Crystal record: NaPtPO4 (I4/mcm)

This crystal was built from NaPdPS4 (I4/mcm) by replacing Pd by Pt, then replacing S by O.

Structure relaxed by r2SCAN in our DFT code. Also run on that structure: the hybrid HSE06 (VASP). Relaxed separately: PBEsol (our DFT code).

Computing times, on virtual CPUs of a shared AMD EPYC server
Method | k-points | One run
r2SCAN (our DFT code) | 5×5×5 | 43 s on 1 CPU
PBEsol (our DFT code) | 5×5×5 | 30 s on 1 CPU
r2SCAN+D3(BJ)-ATM (our DFT code) | 5×5×5 | 29 s on 1 CPU
DD-RSH-CAM (our DFT code) | 3×3×3 | 64 s on 1 CPU
HSE06 (VASP) | 3×3×3 | not given
One run is the wall time to compute the 14-atom cell from scratch, at fixed geometry with those k-points, plus any analysis of its bands, orbitals and charges, which differs between methods. One run of DD-RSH-CAM (our DFT code) leaves out the run for its permittivity. Semilocal runs correct the energies, forces and stresses of HSE06 (VASP) for a coarse k-mesh, and a single run's time leaves them out.

A machine-learned potential finds that this structure, once disturbed, distorts and gains at least 18 meV per atom. Spin-orbit coupling is left out of the properties listed below, though the crystal holds Pt. The formation energy's elemental references include orthorhombic P. The HSE06 k-mesh is coarse, which can put its gap about 0.05 eV off.

The crystal is tetragonal (I4/mcm). Its primitive cell in extended XYZ format, in Å:
14
Lattice="-3.0924 3.0924 5.3186 3.0924 -3.0924 5.3186 3.0924 3.0924 -5.3186" pbc="T T T"
Na 0 0 2.659
Na 0 0 7.978
P 0 3.092 2.659
P 3.092 0 2.659
O 0.849 3.941 1.676
O 2.244 -0.849 3.643
O 2.244 0.849 1.676
O 0.849 2.244 3.643
O -0.849 2.244 1.676
O 3.941 0.849 3.643
O 3.941 -0.849 1.676
O -0.849 3.941 3.643
Pt 0 3.092 0
Pt 3.092 0 0

Property | Method and value
Band gap (eV) | r2SCAN gives 2.62, HSE06 gives 4.12, PBEsol gives 2.22
Formation energy (eV/atom) | r2SCAN gives −1.718, PBEsol gives −1.596
Volume per atom (Å³) | r2SCAN gives 14.53, PBEsol gives 14.80
Mean static permittivity | r2SCAN gives 6.8, PBEsol gives 7.8

In r2SCAN the gap is nearly direct; the valence edge is mainly Pt d and O p; the conduction edge is mainly Pt d and O p. The hybrid DD-RSH-CAM in our DFT code disagrees on the band gap, giving 6.74 eV.

At 0 K, r2SCAN finds no imaginary vibration at the zone centre, though PBEsol finds it unstable, with imaginary vibration at the zone centre (down to 25i cm⁻¹).